Relaxed structures: Ge4S2SeTe

In Ge4S2SeTe, one Te atom in 4 was replaced by Sb, I or Bi. All runs used one cell of 32 atoms, in which the atoms and the lattice relaxed.

Ge4S2SeTe (Cc), relaxed in r2SCAN+rVV10:
{"group": "Cc", "cell": {"a": 7.584, "b": 21.929, "c": 5.942, "beta": 129.53}, "sites": [["Ge", "4a", 0.0338, 0.0586, 0.0972], ["Ge", "4a", 0.0818, 0.4325, 0.6215], ["Ge", "4a", 0.1826, 0.1901, 0.8839], ["Ge", "4a", 0.192, 0.3125, 0.3755], ["S", "4a", 0.2685, 0.2959, 0.0351], ["S", "4a", 0.4887, 0.4508, 0.9653], ["Se", "4a", 0.2519, 0.2, 0.5148], ["Te", "4a", 0.0007, 0.445, 0.0067]]}

Ge4S2SeTe (Cc), relaxed in rVV10:
{"group": "Cc", "cell": {"a": 7.851, "b": 22.313, "c": 6.024, "beta": 130.45}, "sites": [["Ge", "4a", 0.3093, 0.189, 0.1312], ["Ge", "4a", 0.3228, 0.3101, 0.6262], ["Ge", "4a", 0.4121, 0.0695, 0.8685], ["Ge", "4a", 0.4625, 0.4417, 0.3909], ["S", "4a", 0.0035, 0.0505, 0.515], ["S", "4a", 0.2389, 0.2031, 0.4812], ["Se", "4a", 0.2565, 0.3026, 0.0039], ["Te", "4a", 0.4944, 0.054, 0.483]]}

Sb substituting for Te in Ge4S2SeTe (Cc), 1 in 4, relaxed in r2SCAN+rVV10:
32
Lattice="-7.6184 -0.0126 0.0374 -0.0434 0.0261 8.8872 -0.0042 11.1462 4.4701" pbc="T T T"
Te -5.788 1.34 2.14
S -7.587 4.57 2.131
Se -3.723 4.465 2.213
S -2.012 1.071 2.411
Ge -0.21 1.405 3.982
Ge -3.739 1.139 4.088
S -5.696 6.607 4.354
Se -1.84 6.701 4.431
Te -3.829 9.902 4.431
S -0.076 9.993 4.619
Ge -1.918 4.186 5.034
Ge -5.623 4.279 4.965
Ge -5.888 9.756 6.244
Ge -1.822 9.84 6.297
Sb -2.005 1.389 6.524
S -3.806 4.583 6.568
Se -7.547 4.451 6.688
S -5.845 1.09 6.826
Ge -3.733 6.918 7.172
Ge -0.037 6.939 7.186
Ge -4.016 1.481 8.34
Ge -7.603 1.204 8.455
S -1.904 6.616 8.756
Se -5.668 6.721 8.874
Te -0.047 9.86 8.858
S -3.918 9.958 9.086
Ge -1.837 4.288 9.396
Ge -5.748 4.25 9.451
Ge -2.096 9.809 10.695
Ge -5.661 9.844 10.772
Ge -7.582 6.93 11.655
Ge -3.854 6.969 11.672

Sb substituting for Te in Ge4S2SeTe (Cc), 1 in 4, relaxed in rVV10:
32
Lattice="-7.8856 -0.0156 0.0392 -0.0468 0.0477 8.9355 -0.0011 11.3331 4.521" pbc="T T T"
Te -6 1.332 2.085
S -2.067 1.124 2.293
S -7.853 4.608 2.283
Se -3.844 4.465 2.382
Ge -7.798 7.018 2.879
Ge -3.949 7.024 2.889
Ge -0.234 1.495 3.923
Ge -3.852 1.163 4.005
Te -3.963 10.145 4.411
S -5.897 6.762 4.506
S -0.065 10.145 4.532
Se -1.901 6.898 4.594
Ge -1.993 4.305 5.142
Ge -5.817 4.363 5.079
Ge -6.109 9.859 6.208
Ge -1.865 10.017 6.253
Sb -2.09 1.358 6.494
S -6.041 1.157 6.719
S -3.939 4.628 6.718
Se -7.809 4.446 6.862
Ge -3.853 7.032 7.312
Ge -0.047 7.011 7.315
Ge -4.184 1.641 8.292
Ge -7.85 1.256 8.398
S -1.97 6.752 8.932
Te -0.053 10.065 8.859
S -4.05 10.109 9.019
Se -5.862 6.913 9.061
Ge -5.956 4.371 9.607
Ge -1.893 4.363 9.561
Ge -2.197 9.892 10.689
Ge -5.841 10.031 10.757

I substituting for Te in Ge4S2SeTe (Cc), 1 in 4, relaxed in r2SCAN+rVV10:
32
Lattice="-7.5748 -0.0331 -0.0726 0.0861 -0.0432 9.1255 0.0902 10.9309 4.5114" pbc="T T T"
Te -5.627 1.188 2.114
S 0.005 4.505 2.105
Se -3.71 4.368 2.184
S -1.938 1.065 2.426
Ge -3.765 6.827 2.824
Ge -0.157 1.496 3.97
Ge -3.65 1.159 4.167
S -5.647 6.499 4.356
Te -3.592 9.74 4.381
Se -1.809 6.584 4.497
S -7.483 9.782 4.614
Ge -5.539 4.153 5.043
Ge -1.851 4.11 5.109
Ge -5.656 9.361 6.169
Ge -1.664 9.639 6.351
S -3.728 4.487 6.648
Se -7.469 4.381 6.726
I -1.813 1.19 6.751
S -5.681 1.025 7.002
Ge -3.725 6.841 7.241
Ge -7.415 6.874 7.255
Ge -3.973 1.458 8.612
Ge -7.32 1.169 8.8
S -1.806 6.595 8.897
Te -7.359 9.696 8.935
Se -5.547 6.539 8.999
S -3.705 9.72 9.163
Ge -5.586 4.058 9.619
Ge -1.706 4.201 9.629
Ge -1.887 8.62 10.42
Ge -5.408 9.573 10.895
Ge -7.398 6.75 11.855

I substituting for Te in Ge4S2SeTe (Cc), 1 in 4, relaxed in rVV10:
32
Lattice="-7.8835 -0.0389 -0.0655 0.0812 -0.0146 9.1046 0.0967 11.1803 4.5364" pbc="T T T"
Te -5.86 1.184 2.102
S 0.002 4.576 2.217
S -1.979 1.144 2.284
Se -3.863 4.401 2.308
Ge -7.781 6.929 2.831
Ge -3.934 6.934 2.899
Ge -0.181 1.585 3.916
Ge -3.757 1.234 4.039
Te -3.748 9.988 4.354
S -5.884 6.651 4.464
S -7.755 9.993 4.525
Se -1.886 6.788 4.622
Ge -5.762 4.228 5.118
Ge -1.948 4.245 5.165
Ge -5.898 9.54 6.14
Ge -1.698 9.887 6.282
I -1.893 1.231 6.72
S -3.891 4.553 6.746
Se -7.77 4.404 6.842
S -5.887 1.103 6.867
Ge -7.752 6.956 7.291
Ge -3.874 6.968 7.3
Ge -4.167 1.556 8.556
Ge -7.596 1.221 8.665
S -1.895 6.742 8.941
Te -7.697 9.955 8.918
Se -5.789 6.762 9.097
S -3.834 9.961 9.06
Ge -5.847 4.223 9.663
Ge -1.779 4.292 9.705
Ge -2.008 8.919 10.412
Ge -5.607 9.825 10.821

Bi substituting for Te in Ge4S2SeTe (Cc), 1 in 4, relaxed in r2SCAN+rVV10:
32
Lattice="-7.6334 -0.0205 0.0415 -0.0451 -0.0119 8.9118 0.0072 11.2525 4.4347" pbc="T T T"
Te -5.823 1.341 2.144
S -7.582 4.624 2.081
Se -3.71 4.506 2.159
S -2.037 1.005 2.418
Ge -0.232 1.333 3.982
Ge -3.762 1.106 4.104
S -5.687 6.654 4.299
Se -1.822 6.786 4.371
Te -3.838 9.9 4.423
S -0.067 10.033 4.631
Ge -5.612 4.335 4.924
Ge -1.906 4.308 4.952
Ge -5.89 9.85 6.269
Ge -1.831 9.881 6.299
S -3.787 4.663 6.516
Bi -2.021 1.54 6.593
Se -7.546 4.515 6.634
S -5.878 1.014 6.938
Ge -3.725 6.982 7.161
Ge -0.019 6.999 7.169
Ge -4.066 1.32 8.47
Ge -7.616 1.078 8.58
S -1.89 6.662 8.739
Se -5.663 6.738 8.858
Te -0.048 9.911 8.862
S -3.921 10.041 9.102
Ge -5.747 4.264 9.425
Ge -1.821 4.331 9.357
Ge -2.097 9.977 10.713
Ge -5.67 9.896 10.779
Ge -7.568 6.948 11.623
Ge -3.855 6.978 11.634

Bi substituting for Te in Ge4S2SeTe (Cc), 1 in 4, relaxed in rVV10:
32
Lattice="-7.9805 -0.0234 0.0158 -0.0178 0.0052 8.7908 0.0256 11.5813 4.3967" pbc="T T T"
Te -6.13 1.431 2.023
S -2.152 1.06 2.223
S -7.859 4.738 2.164
Se -3.806 4.534 2.267
Ge -3.919 7.1 2.724
Ge -3.94 1.169 3.928
Ge -0.347 1.318 3.892
Te -4.073 10.127 4.309
S -5.873 6.863 4.35
Se -1.827 7.088 4.446
S -0.096 10.352 4.443
Ge -5.768 4.479 4.916
Ge -1.939 4.531 4.929
Ge -6.252 10.16 6.135
Ge -1.923 10.207 6.146
Bi -2.15 1.632 6.43
S -3.88 4.788 6.547
S -6.153 1.075 6.671
Se -7.808 4.545 6.664
Ge -7.93 7.09 7.134
Ge -3.785 7.174 7.123
Ge -7.959 1.15 8.34
Ge -4.332 1.3 8.308
S -1.887 6.872 8.743
Te -0.097 10.16 8.703
S -4.112 10.364 8.828
Se -5.829 7.043 8.856
Ge -5.933 4.495 9.34
Ge -1.785 4.478 9.303
Ge -5.919 10.23 10.543
Ge -2.275 10.285 10.534
Ge -7.791 7.146 11.514
